Relaxed structures: Al3GaN4

In Al3GaN4, one Ga atom in 4 was replaced by Mg, Ti or Zn. All runs used one cell of 32 atoms, in which the atoms and the lattice relaxed.

Mg substituting for Ga in Al3GaN4 (Pm-3m), 1 in 4, relaxed in PBEsol (VASP):
{"group": "Im-3m", "cell": {"a": 8.197}, "sites": [["Al", "24h", 0, 0.2492, 0.2492], ["Ga", "6b", 0, 0, 0.5], ["Mg", "2a", 0, 0, 0], ["N", "8c", 0.25, 0.25, 0.25], ["N", "12d", 0, 0.25, 0.5], ["N", "12e", 0, 0, 0.2547]]}

Ti substituting for Ga in Al3GaN4 (Pm-3m), 1 in 4, spin-polarized, relaxed in PBEsol (VASP):
{"group": "Im-3m", "cell": {"a": 8.205}, "sites": [["Al", "24h", 0, 0.2505, 0.2505], ["Ga", "6b", 0, 0, 0.5], ["N", "8c", 0.25, 0.25, 0.25], ["N", "12d", 0, 0.25, 0.5], ["N", "12e", 0, 0, 0.2526], ["Ti", "2a", 0, 0, 0]]}

Zn substituting for Ga in Al3GaN4 (Pm-3m), 1 in 4, relaxed in PBEsol (VASP):
{"group": "Im-3m", "cell": {"a": 8.195}, "sites": [["Al", "24h", 0, 0.2494, 0.2494], ["Ga", "6b", 0, 0, 0.5], ["N", "8c", 0.25, 0.25, 0.25], ["N", "12d", 0, 0.25, 0.5], ["N", "12e", 0, 0, 0.2541], ["Zn", "2a", 0, 0, 0]]}
